Relaxed structures: FePdSi4

In FePdSi4, one Pd atom in 4 was replaced by Ni or Ag. All runs used one cell of 24 atoms, in which the atoms and the lattice relaxed.

Ni substituting for Pd in FePdSi4 (R-3m), 1 in 4, relaxed in r2SCAN (VASP):
{"group": "R-3m", "cell": {"a": 7.723, "c": 19.093}, "sites": [["Fe", "3b", 0, 0, 0.5], ["Fe", "9d", 0, 0.5, 0.5], ["Ni", "3a", 0, 0, 0], ["Pd", "9e", 0, 0.5, 0], ["Si", "6c", 0, 0, 0.1284], ["Si", "6c", 0, 0, 0.384], ["Si", "18h", 0.0005, 0.5003, 0.8676], ["Si", "18h", 0.0166, 0.5083, 0.6188]]}

Ni substituting for Pd in FePdSi4 (R-3m), 1 in 4, relaxed in PBEsol (VASP):
{"group": "R-3m", "cell": {"a": 7.714, "c": 19.129}, "sites": [["Fe", "3b", 0, 0, 0.5], ["Fe", "9d", 0, 0.5, 0.5], ["Ni", "3a", 0, 0, 0], ["Pd", "9e", 0, 0.5, 0], ["Si", "6c", 0, 0, 0.1283], ["Si", "6c", 0, 0, 0.3839], ["Si", "18h", 0.0006, 0.5003, 0.8681], ["Si", "18h", 0.0159, 0.5079, 0.6188]]}

Ag substituting for Pd in FePdSi4 (R-3m), 1 in 4, relaxed in r2SCAN (VASP):
{"group": "R-3m", "cell": {"a": 7.53, "c": 21.041}, "sites": [["Ag", "3a", 0, 0, 0], ["Fe", "3b", 0, 0, 0.5], ["Fe", "9d", 0, 0.5, 0.5], ["Pd", "9e", 0, 0.5, 0], ["Si", "6c", 0, 0, 0.1282], ["Si", "6c", 0, 0, 0.3938], ["Si", "18h", 0.0009, 0.5004, 0.128], ["Si", "18h", 0.0091, 0.5045, 0.3946]]}

Ag substituting for Pd in FePdSi4 (R-3m), 1 in 4, relaxed in PBEsol (VASP):
{"group": "R-3m", "cell": {"a": 7.59, "c": 20.553}, "sites": [["Ag", "3a", 0, 0, 0], ["Fe", "3b", 0, 0, 0.5], ["Fe", "9d", 0, 0.5, 0.5], ["Pd", "9e", 0, 0.5, 0], ["Si", "6c", 0, 0, 0.1303], ["Si", "6c", 0, 0, 0.3906], ["Si", "18h", 0.001, 0.5005, 0.1289], ["Si", "18h", 0.0085, 0.5043, 0.3915]]}
